Relaxed structures: NbNi

Films of NbNi were cut with (110) or (101) faces. Each has the bulk's composition, and bare surfaces. Indices refer to the conventional cell of the ordered crystal (P4/mmm). On the cubic axes of the simpler crystal in which Ni and Nb aren't told apart, (110) is of the type {100} and (101) is of the type {111}. The in-plane lattice was held at the bulk's, and all atoms relaxed.

NbNi (P4/mmm), relaxed in BEEF-vdW (VASP):
{"group": "P4/mmm", "cell": {"a": 2.746, "c": 3.824}, "sites": [["Nb", "1a", 0, 0, 0], ["Ni", "1d", 0.5, 0.5, 0.5]]}

The (110) surface of NbNi (P4/mmm), 13.4 Å film, relaxed in r2SCAN (our DFT code):
14
Lattice="3.8054 0 0 0 3.8393 0 0 0 24.464" pbc="T T F"
Nb 0 1.92 6.447
Ni 1.903 0 6.644
Ni 1.903 1.92 8.348
Nb 0 0 8.37
Ni 1.903 0 10.31
Nb 0 1.92 10.3
Nb 0 0 12.232
Ni 1.903 1.92 12.232
Ni 1.903 0 14.154
Nb 0 1.92 14.164
Nb 0 0 16.094
Ni 1.903 1.92 16.116
Ni 1.903 0 17.82
Nb 0 1.92 18.017

The (110) surface of NbNi (P4/mmm), 13.4 Å film, relaxed in PBEsol (Quantum ESPRESSO):
14
Lattice="3.7707 0 0 0 3.8245 0 0 0 24.464" pbc="T T F"
Nb 0 1.912 6.483
Ni 1.885 0 6.658
Nb 0 0 8.391
Ni 1.885 1.912 8.355
Ni 1.885 0 10.318
Nb 0 1.912 10.307
Nb 0 0 12.232
Ni 1.885 1.912 12.232
Ni 1.885 0 14.146
Nb 0 1.912 14.157
Nb 0 0 16.073
Ni 1.885 1.912 16.109
Ni 1.885 0 17.806
Nb 0 1.912 17.981

The (110) surface of NbNi (P4/mmm), 13.4 Å film, relaxed in BEEF-vdW (VASP):
14
Lattice="3.8237 0 0 0 3.8838 0 0 0 24.464" pbc="T T F"
Nb 0 1.942 6.4
Ni 1.912 0 6.539
Nb 0 0 8.323
Ni 1.912 1.942 8.295
Ni 1.912 0 10.286
Nb 0 1.942 10.273
Nb 0 0 12.232
Ni 1.912 1.942 12.232
Ni 1.912 0 14.178
Nb 0 1.942 14.191
Nb 0 0 16.141
Ni 1.912 1.942 16.169
Ni 1.912 0 17.925
Nb 0 1.942 18.064

The (110) surface of NbNi (P4/mmm), 13.4 Å film, relaxed in LDA (SIESTA):
14
Lattice="3.7336 0 0 0 3.7947 0 0 0 24.464" pbc="T T F"
Nb 0 1.897 6.519
Ni 1.867 0 6.706
Nb 0 0 8.418
Ni 1.867 1.897 8.392
Ni 1.867 0 10.33
Nb 0 1.897 10.323
Nb 0 0 12.232
Ni 1.867 1.897 12.232
Ni 1.867 0 14.134
Nb 0 1.897 14.141
Nb 0 0 16.046
Ni 1.867 1.897 16.072
Ni 1.867 0 17.758
Nb 0 1.897 17.945

The (101) surface of NbNi (P4/mmm), 13.2 Å film, relaxed in r2SCAN (our DFT code):
12
Lattice="4.6745 0 0 0 2.7148 0 0 0 23.9846" pbc="T T F"
Nb 3.232 0 6.541
Ni 0.85 1.357 6.527
Nb 1.492 0 8.661
Ni 3.804 1.357 8.706
Nb 4.598 0 10.875
Ni 2.255 1.357 10.89
Nb 3.008 0 13.11
Ni 0.677 1.357 13.095
Nb 1.44 0 15.323
Ni 3.803 1.357 15.278
Nb 4.375 0 17.443
Ni 2.082 1.357 17.458

The (101) surface of NbNi (P4/mmm), 13.2 Å film, relaxed in PBEsol (Quantum ESPRESSO):
12
Lattice="4.6402 0 0 0 2.7043 0 0 0 23.9846" pbc="T T F"
Ni 0.857 1.352 6.549
Nb 3.216 0 6.579
Nb 1.488 0 8.678
Ni 3.785 1.352 8.727
Nb 4.57 0 10.881
Ni 2.243 1.352 10.895
Nb 2.981 0 13.103
Ni 0.667 1.352 13.089
Nb 1.423 0 15.307
Ni 3.765 1.352 15.257
Nb 4.335 0 17.406
Ni 2.054 1.352 17.436

The (101) surface of NbNi (P4/mmm), 13.2 Å film, relaxed in BEEF-vdW (VASP):
12
Lattice="4.7078 0 0 0 2.7463 0 0 0 23.9846" pbc="T T F"
Ni 0.902 1.373 6.421
Nb 3.285 0 6.511
Nb 1.511 0 8.611
Ni 3.843 1.373 8.689
Nb 4.648 0 10.864
Ni 2.283 1.373 10.873
Nb 3.012 0 13.121
Ni 0.67 1.373 13.111
Ni 3.818 1.373 15.296
Nb 1.442 0 15.373
Nb 4.376 0 17.473
Ni 2.051 1.373 17.564

The (101) surface of NbNi (P4/mmm), 13.2 Å film, relaxed in LDA (SIESTA):
12
Lattice="4.5978 0 0 0 2.6833 0 0 0 23.9846" pbc="T T F"
Nb 3.193 0 6.616
Ni 0.851 1.342 6.604
Nb 1.479 0 8.706
Ni 3.757 1.342 8.753
Nb 4.529 0 10.891
Ni 2.225 1.342 10.905
Nb 2.953 0 13.093
Ni 0.659 1.342 13.08
Ni 3.725 1.342 15.232
Nb 1.405 0 15.278
Nb 4.289 0 17.369
Ni 2.033 1.342 17.381
